Relaxed structures: Ba4SrSn3O12

One point defect at a time was put into Ba4SrSn3O12: Sr-on-Ba antisite; Ba interstitial. The perfect cell has 40 atoms. Its lattice was held, and the atoms relaxed.

A neutral Sr-on-Ba antisite in Ba4SrSn3O12 (Im-3m), 40-atom cell, relaxed in r2SCAN:
{"group": "R-3m", "cell": {"a": 12.084, "c": 14.8}, "sites": [["Ba", "3b", 0, 0, 0.5], ["Ba", "9d", 0, 0.5, 0.5], ["Ba", "9e", 0, 0.5, 0], ["O", "18f", 0, 0.2473, 0], ["O", "18g", 0, 0.2514, 0.5], ["O", "18h", 0.0892, 0.1783, 0.1577], ["O", "18h", 0.0909, 0.1819, 0.6594], ["Sn", "18h", 0.0012, 0.5006, 0.7499], ["Sr", "3a", 0, 0, 0], ["Sr", "6c", 0, 0, 0.2504]]}

A neutral Sr-on-Ba antisite in Ba4SrSn3O12 (Im-3m), 40-atom cell, relaxed in PBEsol:
{"group": "R-3m", "cell": {"a": 12.035, "c": 14.74}, "sites": [["Ba", "3b", 0, 0, 0.5], ["Ba", "9d", 0, 0.5, 0.5], ["Ba", "9e", 0, 0.5, 0], ["O", "18f", 0, 0.2473, 0], ["O", "18g", 0, 0.2514, 0.5], ["O", "18h", 0.0888, 0.1775, 0.1582], ["O", "18h", 0.0904, 0.1808, 0.6599], ["Sn", "18h", 0.001, 0.5005, 0.7499], ["Sr", "3a", 0, 0, 0], ["Sr", "6c", 0, 0, 0.2504]]}

A neutral Ba interstitial in Ba4SrSn3O12 (Im-3m), 40-atom cell, relaxed in r2SCAN:
{"group": "Amm2", "cell": {"a": 8.545, "b": 12.084, "c": 12.084}, "sites": [["Ba", "2b", 0.5, 0, 0.3056], ["Ba", "4c", 0.1824, 0, 0.2219], ["Ba", "4c", 0.2484, 0, 0.758], ["Ba", "8f", 0.2414, 0.2488, 0.4968], ["O", "4c", 0.2348, 0, 0.4695], ["O", "4c", 0.2699, 0, 0.006], ["O", "4d", 0, 0.1231, 0.6125], ["O", "4d", 0, 0.1244, 0.361], ["O", "4d", 0, 0.1321, 0.8548], ["O", "4d", 0, 0.1407, 0.1231], ["O", "4e", 0.5, 0.115, 0.8781], ["O", "4e", 0.5, 0.1222, 0.1397], ["O", "4e", 0.5, 0.131, 0.6486], ["O", "4e", 0.5, 0.1709, 0.3996], ["O", "8f", 0.2505, 0.2472, 0.2505], ["Sn", "2a", 0, 0, 0.4897], ["Sn", "2b", 0.5, 0, 0.0073], ["Sn", "4d", 0, 0.2446, 0.741], ["Sn", "4e", 0.5, 0.2436, 0.7582], ["Sr", "2a", 0, 0, 0.9846], ["Sr", "2b", 0.5, 0, 0.5305]]}

A neutral Ba interstitial in Ba4SrSn3O12 (Im-3m), 40-atom cell, relaxed in PBEsol:
{"group": "Amm2", "cell": {"a": 8.51, "b": 12.035, "c": 12.035}, "sites": [["Ba", "2b", 0.5, 0, 0.3076], ["Ba", "4c", 0.1831, 0, 0.221], ["Ba", "4c", 0.2497, 0, 0.7597], ["Ba", "8f", 0.2402, 0.2485, 0.4955], ["O", "4c", 0.2371, 0, 0.4669], ["O", "4c", 0.2682, 0, 0.0054], ["O", "4d", 0, 0.1239, 0.3598], ["O", "4d", 0, 0.124, 0.6109], ["O", "4d", 0, 0.1312, 0.8544], ["O", "4d", 0, 0.1399, 0.1213], ["O", "4e", 0.5, 0.115, 0.8786], ["O", "4e", 0.5, 0.1209, 0.1415], ["O", "4e", 0.5, 0.129, 0.6507], ["O", "4e", 0.5, 0.1711, 0.4029], ["O", "8f", 0.2505, 0.2459, 0.2509], ["Sn", "2a", 0, 0, 0.4884], ["Sn", "2b", 0.5, 0, 0.0083], ["Sn", "4d", 0, 0.2448, 0.7402], ["Sn", "4e", 0.5, 0.2446, 0.759], ["Sr", "2a", 0, 0, 0.984], ["Sr", "2b", 0.5, 0, 0.5315]]}
